Relaxed structures: Ge2Sb2Te5

In Ge2Sb2Te5, every Te atom was replaced by S or Se. Each began in the structure of Ge2Sb2Te5, and the atoms and the lattice relaxed within its symmetry.

Ge2Sb2Te5 (Cm), relaxed in rev-vdW-DF2 (CP2K):
{"group": "Cm", "cell": {"a": 13.603, "b": 6.155, "c": 9.642, "beta": 133.35}, "sites": [["Ge", "2a", 0.0739, 0, 0.3564], ["Ge", "2a", 0.4854, 0, 0.9705], ["Sb", "2a", 0.1769, 0.5, 0.7835], ["Sb", "2a", 0.3084, 0, 0.197], ["Te", "2a", 0.0093, 0, 0.0131], ["Te", "2a", 0.1142, 0.5, 0.4174], ["Te", "2a", 0.2142, 0, 0.8129], ["Te", "2a", 0.3147, 0.5, 0.2315], ["Te", "2a", 0.403, 0, 0.6176]]}

Ge2Sb2S5 (Cm), unstable to distortion according to a learned potential, relaxed in PBEsol (Quantum ESPRESSO):
{"group": "Cm", "cell": {"a": 12.159, "b": 5.409, "c": 8.577, "beta": 134.08}, "sites": [["Ge", "2a", 0.0871, 0, 0.3706], ["Ge", "2a", 0.4857, 0, 0.9799], ["S", "2a", 0.0069, 0, 0.0192], ["S", "2a", 0.0923, 0.5, 0.3915], ["S", "2a", 0.2191, 0, 0.8177], ["S", "2a", 0.3097, 0.5, 0.2028], ["S", "2a", 0.4084, 0, 0.6159], ["Sb", "2a", 0.1829, 0.5, 0.7849], ["Sb", "2a", 0.3078, 0, 0.2175]]}

Ge2Sb2S5 (Cm), unstable to distortion according to a learned potential, relaxed in rev-vdW-DF2 (CP2K):
{"group": "Cm", "cell": {"a": 12.383, "b": 5.547, "c": 8.735, "beta": 133.02}, "sites": [["Ge", "2a", 0.078, 0, 0.3597], ["Ge", "2a", 0.4852, 0, 0.9722], ["S", "2a", 0.0105, 0, 0.0228], ["S", "2a", 0.092, 0.5, 0.3966], ["S", "2a", 0.2237, 0, 0.8277], ["S", "2a", 0.3113, 0.5, 0.2065], ["S", "2a", 0.4151, 0, 0.6262], ["Sb", "2a", 0.1782, 0.5, 0.7773], ["Sb", "2a", 0.3061, 0, 0.2111]]}

Ge2Sb2Se5 (Cm), relaxed in rev-vdW-DF2 (CP2K):
{"group": "Cm", "cell": {"a": 12.842, "b": 5.788, "c": 9.087, "beta": 133.51}, "sites": [["Ge", "2a", 0.0794, 0, 0.3585], ["Ge", "2a", 0.4855, 0, 0.9729], ["Sb", "2a", 0.1781, 0.5, 0.7832], ["Sb", "2a", 0.3094, 0, 0.207], ["Se", "2a", 0.0083, 0, 0.0148], ["Se", "2a", 0.1033, 0.5, 0.4067], ["Se", "2a", 0.2171, 0, 0.8198], ["Se", "2a", 0.3119, 0.5, 0.2168], ["Se", "2a", 0.407, 0, 0.6204]]}
